Relaxed structures: Pt

In pure Pt, one Pt atom in 27 was replaced by Ga, Pd or Au. All runs used one cell of 27 atoms, in which the atoms and the lattice relaxed.

Ga substituting for Pt in Pt (Fm-3m), 1 in 27, relaxed in PBE (Quantum ESPRESSO):
{"group": "Fm-3m", "cell": {"a": 11.887}, "sites": [["Ga", "4a", 0, 0, 0], ["Pt", "24e", 0, 0, 0.3333], ["Pt", "32f", 0.1668, 0.1668, 0.3332], ["Pt", "48h", 0, 0.1649, 0.1649]]}

Ga substituting for Pt in Pt (Fm-3m), 1 in 27, relaxed in LAK (VASP):
{"group": "Fm-3m", "cell": {"a": 11.996}, "sites": [["Ga", "4a", 0, 0, 0], ["Pt", "24e", 0, 0, 0.3334], ["Pt", "32f", 0.1668, 0.1668, 0.3332], ["Pt", "48h", 0, 0.1642, 0.1642]]}

Pd substituting for Pt in Pt (Fm-3m), 1 in 27, relaxed in PBE (Quantum ESPRESSO):
{"group": "Fm-3m", "cell": {"a": 11.895}, "sites": [["Pd", "4a", 0, 0, 0], ["Pt", "24e", 0, 0, 0.333], ["Pt", "32f", 0.1667, 0.1667, 0.3333], ["Pt", "48h", 0, 0.1664, 0.1664]]}

Pd substituting for Pt in Pt (Fm-3m), 1 in 27, relaxed in LAK (VASP):
{"group": "Fm-3m", "cell": {"a": 12.017}, "sites": [["Pd", "4a", 0, 0, 0], ["Pt", "24e", 0, 0, 0.333], ["Pt", "32f", 0.1667, 0.1667, 0.3333], ["Pt", "48h", 0, 0.1664, 0.1664]]}

Au substituting for Pt in Pt (Fm-3m), 1 in 27, relaxed in PBE (Quantum ESPRESSO):
{"group": "Fm-3m", "cell": {"a": 11.919}, "sites": [["Au", "4a", 0, 0, 0], ["Pt", "24e", 0, 0, 0.333], ["Pt", "32f", 0.1666, 0.1666, 0.3333], ["Pt", "48h", 0, 0.1672, 0.1672]]}

Au substituting for Pt in Pt (Fm-3m), 1 in 27, relaxed in LAK (VASP):
{"group": "Fm-3m", "cell": {"a": 12.042}, "sites": [["Au", "4a", 0, 0, 0], ["Pt", "24e", 0, 0, 0.3331], ["Pt", "32f", 0.1666, 0.1666, 0.3334], ["Pt", "48h", 0, 0.1672, 0.1672]]}
